Relaxed structures: NbPt

Shear strain was applied to NbPt between [001] and [100]. The strain is the decrease of the right angle between them, in hundredths of a radian. Only the atoms relaxed in the strained cells.

NbPt (Pmma), +1.5% shear strain between [001] and [100], relaxed in r2SCAN (VASP):
{"group": "P2/m", "cell": {"a": 4.625, "b": 2.789, "c": 5.03, "beta": 90.86}, "sites": [["Nb", "2m", 0.2485, 0, 0.1789], ["Pt", "2n", 0.2505, 0.5, 0.674]]}

NbPt (Pmma), +1.5% shear strain between [001] and [100], relaxed in PBEsol (VASP):
{"group": "P2/m", "cell": {"a": 4.589, "b": 2.773, "c": 4.991, "beta": 90.86}, "sites": [["Nb", "2m", 0.2494, 0, 0.178], ["Pt", "2n", 0.25, 0.5, 0.6731]]}

NbPt (Pmma), +3% shear strain between [001] and [100], relaxed in r2SCAN (VASP):
{"group": "P2/m", "cell": {"a": 4.625, "b": 2.789, "c": 5.031, "beta": 91.72}, "sites": [["Nb", "2m", 0.2472, 0, 0.1791], ["Pt", "2n", 0.251, 0.5, 0.6742]]}

NbPt (Pmma), +3% shear strain between [001] and [100], relaxed in PBEsol (VASP):
{"group": "P2/m", "cell": {"a": 4.59, "b": 2.773, "c": 4.991, "beta": 91.72}, "sites": [["Nb", "2m", 0.2489, 0, 0.1782], ["Pt", "2n", 0.2499, 0.5, 0.6734]]}

NbPt (Pmma), +4.5% shear strain between [001] and [100], relaxed in r2SCAN (VASP):
{"group": "P2/m", "cell": {"a": 4.626, "b": 2.789, "c": 5.031, "beta": 92.58}, "sites": [["Nb", "2m", 0.2462, 0, 0.1794], ["Pt", "2n", 0.2512, 0.5, 0.6746]]}

NbPt (Pmma), +4.5% shear strain between [001] and [100], relaxed in PBEsol (VASP):
{"group": "P2/m", "cell": {"a": 4.59, "b": 2.773, "c": 4.992, "beta": 92.58}, "sites": [["Nb", "2m", 0.2483, 0, 0.1785], ["Pt", "2n", 0.2498, 0.5, 0.6738]]}
